Computed properties of MnFeAu4Zn2 (P4/mmm)

MnFeAu4Zn2 was built from MnAu2Zn (Fm-3m) by replacing 50% of the Mn by Fe in an ordered pattern.

We optimised the atoms and lattice with plane-wave r2SCAN in VASP, keeping the symmetry. For comparison we relaxed it with PBEsol (VASP) and the machine-learned potential PET-OMat-S.

Computing times, on virtual CPUs of a shared Intel Xeon server
Method | k-points | One run
r2SCAN (VASP) | 9×9×6 | not given
r2SCAN (GPAW) | 9×9×6 | 4.5 min on 8 CPUs
PBEsol (VASP) | 9×9×6 | not given
mBEEF (VASP) | 9×9×6 | not given
PET-OMat-S | n/a | under 1 s on 1 CPU
PBEsol+DMFT (w2dynamics) | 10×10×6 | not given
One run is the wall time to compute the 8-atom cell from scratch, at fixed geometry with those k-points, plus any analysis of its bands, orbitals and charges, which differs between methods. DMFT's k-points and times are for primitive cells, which can have fewer atoms, and one run covers its bands and all the iterations of its loop.

r2SCAN tends to overstate a metal's moments. The formation energy's elemental references include antiferromagnetic fcc Mn. The density of states is a broadened average over interpolated bands, and can be 20% or more from the value at the Fermi level itself. The spins were started parallel, and another order may lie lower.

data_MnFeAu4Zn2
_symmetry_space_group_name_H-M 'P4/mmm'
_symmetry_Int_Tables_number 123
_cell_length_a 4.352
_cell_length_b 4.352
_cell_length_c 6.646
_cell_angle_alpha 90
_cell_angle_beta 90
_cell_angle_gamma 90
loop_
_atom_site_label
_atom_site_fract_x
_atom_site_fract_y
_atom_site_fract_z
Mn1 0 0 0
Fe1 0.5 0.5 0.5
Zn1 0 0 0.5
Zn2 0.5 0.5 0
Au1 0 0.5 0.2556

Formation energy (eV/atom): r2SCAN gives −0.172, PBEsol gives −0.054, PET-OMat-S gives −0.088
Spin moment per atom (μB): r2SCAN gives 0.93, PBEsol gives 0.86
Volume per atom (Å³): r2SCAN gives 15.74, PBEsol gives 15.16, PET-OMat-S gives 15.98
Bulk modulus (GPa): PET-OMat-S gives 119
Density of states at E_F (states/eV per atom): r2SCAN gives 0.39, PBEsol gives 0.50

It has no band gap in r2SCAN, and the states at the Fermi level are mainly Fe d and Au d. Dynamical mean-field theory (PBEsol+DMFT in w2dynamics; U = 6.6 eV and J = 0.82 eV on Fe d; U = 6 eV and J = 0.76 eV on Mn d) describes the paramagnet at 600 K. Such results depend on U and J. The paramagnet is a metal whose carriers scatter strongly off the large moments of Mn and Fe, so no mass enhancement is given. It has unscreened d moments of up to 3.7 μB.

At 0 K, PET-OMat-S finds no imaginary vibration in a supercell of 64 atoms.